Computed properties of SrMgZrVO6 (F-43m)

SrMgZrVO6 was modelled from SrCaZrVO6 (F-43m) by replacing Ca by Mg.

VASP relaxed the cell in r2SCAN, with PBE PAW potentials (O, Mg, V_sv, Sr_sv, Zr_sv), a 520 eV cutoff, Gaussian smearing of 0.1 eV. A copy was also relaxed with the machine-learned potential PET-OMat-S.

Computing times, on virtual CPUs of a shared Intel Xeon server
Method | k-points | One run
r2SCAN (VASP) | 8×8×8 | 5.2 min on 2 CPUs
PET-OMat-S | n/a | under 1 s on 1 CPU
One run is the wall time to compute the 10-atom cell from scratch, at fixed geometry with those k-points, plus any analysis of its bands, orbitals and charges, which differs between methods.

A machine-learned potential finds that this structure, once disturbed, distorts and gains at least 175 meV per atom. r2SCAN tends to overstate a metal's moments. r2SCAN often misses the gap of magnetic compounds like this one. The density of states is a broadened average over interpolated bands, and can be 20% or more from the value at the Fermi level itself. The spins were started parallel, and another order may lie lower.

The crystal is cubic (F-43m). Its primitive cell in JSON:
{"lattice_angstrom": [[0.0, 3.9513, 3.9513], [3.9513, 0.0, 3.9513], [3.9513, 3.9513, 0.0]], "species": ["O", "O", "O", "O", "O", "O", "Mg", "V", "Sr", "Zr"], "fractional": [[0.7402, 0.2598, 0.2598], [0.2598, 0.7402, 0.7402], [0.2598, 0.7402, 0.2598], [0.7402, 0.2598, 0.7402], [0.2598, 0.2598, 0.7402], [0.7402, 0.7402, 0.2598], [0.25, 0.25, 0.25], [0.5, 0.5, 0.5], [0.75, 0.75, 0.75], [0.0, 0.0, 0.0]]}

Property | r2SCAN | PET-OMat-S
Formation energy (eV/atom) | −2.936 | n/a
Spin moment per atom (μB) | 0.10 | n/a
Volume per atom (Å³) | 12.34 | 12.76
Density of states at E_F (states/eV per atom) | 0.28 | n/a

It has no band gap in r2SCAN, and the states at the Fermi level are mainly V d.

At 0 K, PET-OMat-S finds it unstable, with imaginary vibration at the zone centre (down to 246i cm⁻¹).